Relaxed structures: Ru5Cu2Al7

The amount of Ge in Ru5Cu2Al7 was varied, by putting it in place of one Al atom (site 2 of 4) in cells of 28 and 14 atoms. In each cell the atoms and the lattice relaxed.

Ru5Cu2Al7 (P4/mmm), relaxed in PBEsol (VASP):
{"group": "P4/mmm", "cell": {"a": 3.018, "c": 20.157}, "sites": [["Al", "1a", 0, 0, 0], ["Al", "2g", 0, 0, 0.1454], ["Al", "2g", 0, 0, 0.2859], ["Al", "2g", 0, 0, 0.4315], ["Cu", "2h", 0.5, 0.5, 0.3597], ["Ru", "1d", 0.5, 0.5, 0.5], ["Ru", "2h", 0.5, 0.5, 0.0731], ["Ru", "2h", 0.5, 0.5, 0.2205]]}

Ru5Cu2Al7 (P4/mmm), relaxed in SCAN (GPAW):
{"group": "P4/mmm", "cell": {"a": 3.008, "c": 20.185}, "sites": [["Al", "1a", 0, 0, 0], ["Al", "2g", 0, 0, 0.1452], ["Al", "2g", 0, 0, 0.2853], ["Al", "2g", 0, 0, 0.4317], ["Cu", "2h", 0.5, 0.5, 0.3597], ["Ru", "1d", 0.5, 0.5, 0.5], ["Ru", "2h", 0.5, 0.5, 0.0731], ["Ru", "2h", 0.5, 0.5, 0.2205]]}

Ge substituting for Al (site 2 of 4) in Ru5Cu2Al7 (P4/mmm), 7.14% Ge, relaxed in PBEsol (VASP):
28
Lattice="3.0267 -3.0267 0 3.0267 3.0267 0 -3.0267 0 20.0828" pbc="T T T"
Al 0 0 0.004
Al 3.027 0 0.009
Ru 1.513 -1.513 1.468
Ru 1.513 1.513 1.468
Al 0 0 2.916
Al 3.027 0 2.915
Ru 1.513 -1.513 4.427
Ru 1.513 1.513 4.427
Al 0 0 5.739
Al 3.027 0 5.736
Cu 1.513 -1.513 7.229
Cu 1.513 1.513 7.229
Al 0 0 8.671
Al 3.027 0 8.68
Ru 1.513 -1.513 10.054
Ru 1.513 1.513 10.054
Al 0 0 11.41
Al 3.027 0 11.43
Cu 1.513 -1.513 12.848
Cu 1.513 1.513 12.848
Ge 0 0 14.343
Al 3.027 0 14.32
Ru 1.513 -1.513 15.622
Ru 1.513 1.513 15.622
Al 0 0 17.209
Al 3.027 0 17.169
Ru 1.513 -1.513 18.615
Ru 1.513 1.513 18.615

Ge substituting for Al (site 2 of 4) in Ru5Cu2Al7 (P4/mmm), 14.3% Ge, relaxed in PBEsol (VASP):
14
Lattice="-3.034 0 0 0 -3.034 0 0 0 20.0547" pbc="T T T"
Al 0 0 0.012
Ru -1.517 -1.517 1.471
Al 0 0 2.921
Ru -1.517 -1.517 4.433
Al 0 0 5.741
Cu -1.517 -1.517 7.227
Al 0 0 8.664
Ru -1.517 -1.517 10.052
Al 0 0 11.409
Cu -1.517 -1.517 12.801
Ge 0 0 14.283
Ru -1.517 -1.517 15.569
Al 0 0 17.188
Ru -1.517 -1.517 18.586

Ge substituting for Al (site 2 of 4) in Ru5Cu2Al7 (P4/mmm), 14.3% Ge, relaxed in SCAN (GPAW):
14
Lattice="-3.0249 0 0 0 -3.0249 0 0 0 20.0837" pbc="T T T"
Al 0 0 0.012
Ru -1.512 -1.512 1.472
Al 0 0 2.92
Ru -1.512 -1.512 4.44
Al 0 0 5.739
Cu -1.512 -1.512 7.239
Al 0 0 8.679
Ru -1.512 -1.512 10.067
Al 0 0 11.425
Cu -1.512 -1.512 12.814
Ge 0 0 14.326
Ru -1.512 -1.512 15.586
Al 0 0 17.217
Ru -1.512 -1.512 18.61
